Relaxed structures: In2Al2B3N7

In In2Al2B3N7, every Al atom was replaced by Y or Sb. Each began in the structure of In2Al2B3N7, and the atoms and the lattice relaxed within its symmetry.

In2Y2B3N7 (Imm2), unstable to distortion according to a learned potential, relaxed in PBEsol (VASP):
{"group": "Imm2", "cell": {"a": 3.031, "b": 3.055, "c": 33.581}, "sites": [["B", "2b", 0, 0.5, 0.2805], ["B", "2b", 0, 0.5, 0.4144], ["B", "2b", 0, 0.5, 0.7317], ["In", "2b", 0, 0.5, 0.165], ["In", "2b", 0, 0.5, 0.8475], ["N", "2a", 0, 0, 0.0304], ["N", "2a", 0, 0, 0.2089], ["N", "2a", 0, 0, 0.3033], ["N", "2a", 0, 0, 0.4382], ["N", "2a", 0, 0, 0.6216], ["N", "2a", 0, 0, 0.7561], ["N", "2a", 0, 0, 0.8911], ["Y", "2b", 0, 0.5, 0.5763], ["Y", "2b", 0, 0.5, 0.9851]]}

In2Sb2B3N7 (Imm2), unstable to distortion according to a learned potential, relaxed in PBEsol (VASP):
{"group": "Imm2", "cell": {"a": 2.947, "b": 2.95, "c": 35.928}, "sites": [["B", "2a", 0, 0, 0.2669], ["B", "2a", 0, 0, 0.592], ["B", "2a", 0, 0, 0.7199], ["In", "2a", 0, 0, 0.156], ["In", "2a", 0, 0, 0.831], ["N", "2b", 0, 0.5, 0.0698], ["N", "2b", 0, 0.5, 0.1982], ["N", "2b", 0, 0.5, 0.2885], ["N", "2b", 0, 0.5, 0.4535], ["N", "2b", 0, 0.5, 0.6139], ["N", "2b", 0, 0.5, 0.7434], ["N", "2b", 0, 0.5, 0.8756], ["Sb", "2a", 0, 0, 0.0237], ["Sb", "2a", 0, 0, 0.4176]]}

In2Sb2B3N7 (Imm2), held on the lattice of In2Al2B3N7, relaxed in r2SCAN (VASP):
{"group": "Imm2", "cell": {"a": 2.913, "b": 2.922, "c": 31.225}, "sites": [["B", "2b", 0, 0.5, 0.2806], ["B", "2b", 0, 0.5, 0.4108], ["B", "2b", 0, 0.5, 0.7341], ["In", "2b", 0, 0.5, 0.1687], ["In", "2b", 0, 0.5, 0.8461], ["N", "2a", 0, 0, 0.031], ["N", "2a", 0, 0, 0.2126], ["N", "2a", 0, 0, 0.3023], ["N", "2a", 0, 0, 0.4321], ["N", "2a", 0, 0, 0.6247], ["N", "2a", 0, 0, 0.7575], ["N", "2a", 0, 0, 0.8899], ["Sb", "2b", 0, 0.5, 0.5781], ["Sb", "2b", 0, 0.5, 0.9813]]}

In2Sb2B3N7 (Imm2), held on the lattice of In2Al2B3N7, relaxed in PBEsol (VASP):
{"group": "Imm2", "cell": {"a": 2.904, "b": 2.914, "c": 31.238}, "sites": [["B", "2a", 0, 0, 0.2807], ["B", "2a", 0, 0, 0.4108], ["B", "2a", 0, 0, 0.7342], ["In", "2a", 0, 0, 0.1689], ["In", "2a", 0, 0, 0.8461], ["N", "2b", 0, 0.5, 0.0304], ["N", "2b", 0, 0.5, 0.2129], ["N", "2b", 0, 0.5, 0.3022], ["N", "2b", 0, 0.5, 0.4318], ["N", "2b", 0, 0.5, 0.6248], ["N", "2b", 0, 0.5, 0.7576], ["N", "2b", 0, 0.5, 0.8901], ["Sb", "2a", 0, 0, 0.5782], ["Sb", "2a", 0, 0, 0.9812]]}
